Tetragonal YV4Tl8 from first principles

The starting structure is that of YFe4Al8 (I4/mmm), with Fe replaced by V, and Al replaced by Tl.

Method
VASP relaxed the atoms and the lattice in PBE, with PBE PAW potentials (V_pv, Y_sv, Tl_d), a 520 eV cutoff, Gaussian smearing of 0.1 eV and 5×3×3 k-points along the computed cell's own vectors. The spins are collinear and spin–orbit coupling is left out, so no moment has an orbital part. An atom's moment is the part within a sphere round it, so the atoms' moments needn't add up to the cell's. In a test, such moments on V to Ni lay typically 0.2 to 0.4 μB from measured ordered moments. In a test, a search of spin orders like the one below ended with antiparallel spins for three in four known antiferromagnets, and with parallel ones for seven in eight ferromagnets.

Computing times, on virtual CPUs of a shared server
Method | k-points | Work | Runs | Total CPU time
PBE (VASP) | 5×3×3 | 1 cell of 26 atoms, relaxed | 9 | 14 h
A total includes any relaxation, mostly from another method's geometry, and further runs for band edges, spin states, other properties or references, whose cells and meshes can differ.

A machine-learned potential finds that the relaxed structure, once disturbed, distorts and gains about 21 meV per atom or more. The PBE formation energy is against the pure elements, each relaxed by the same method, and has no fitted corrections. In a test on known compounds, such values lay typically 0.05 eV per atom from measured enthalpies, and over 0.18 in one case of ten.

Structure
The crystal is tetragonal (I4/mmm). Its 26-atom cell in JSON:
{"lattice_angstrom": [[0.0, 0.0, -5.7973], [10.1364, 0.0, 0.0], [0.0, -10.1364, 0.0]], "species": ["V", "V", "V", "V", "V", "V", "V", "V", "Y", "Y", "Tl", "Tl", "Tl", "Tl", "Tl", "Tl", "Tl", "Tl", "Tl", "Tl", "Tl", "Tl", "Tl", "Tl", "Tl", "Tl"], "fractional": [[0.75, 0.25, 0.75], [0.75, 0.75, 0.75], [0.75, 0.25, 0.25], [0.25, 0.25, 0.75], [0.25, 0.75, 0.25], [0.25, 0.25, 0.25], [0.25, 0.75, 0.75], [0.75, 0.75, 0.25], [0.0, 0.0, 0.0], [0.5, 0.5, 0.5], [0.0, 0.3185, 0.0], [0.0, 0.0, 0.6815], [0.0, 0.0, 0.3185], [0.0, 0.6815, 0.0], [0.0, 0.2789, 0.5], [0.0, 0.5, 0.7211], [0.5, 0.0, 0.7789], [0.5, 0.2211, 0.0], [0.5, 0.8185, 0.5], [0.5, 0.5, 0.1815], [0.5, 0.5, 0.8185], [0.5, 0.1815, 0.5], [0.5, 0.7789, 0.0], [0.5, 0.0, 0.2211], [0.0, 0.5, 0.2789], [0.0, 0.7211, 0.5]]}

Spin moments in μB, in the same order of atoms:
PBE: 1.67 −1.67 −1.67 −1.67 −1.67 1.67 1.67 1.67 0.00 0.00 0.00 0.00 0.00 0.00 0.00 0.00 0.00 0.00 0.00 0.00 0.00 0.00 0.00 0.00 0.00 0.00

Results
Net spin moment of the 26-atom cell: PBE gives 0.00 μB
Formation energy: PBE gives 0.345 eV/atom
Volume: PBE gives 22.91 Å³ per atom

In PBE the state given has antiparallel spins that cancel, and no gap or one of under 0.1 eV. Its spins started with sizes of 2.5 μB on V. The cell was doubled to hold this order. The crystal was first relaxed from a start with parallel spins, and two other patterns of signs were then tried at that geometry. The lower lay 44 meV per atom of V below the first state, so it was relaxed in its turn and is the one given. The first had parallel spins, with a net moment of 4.34 μB for this cell. An order that wasn't tried may lie lower. The relaxation kept the symmetry of the atoms and their starting spins. Any distortions of under 0.02 Å were then averaged out.

As the formation energy is positive, the crystal is unstable against its elements in this method.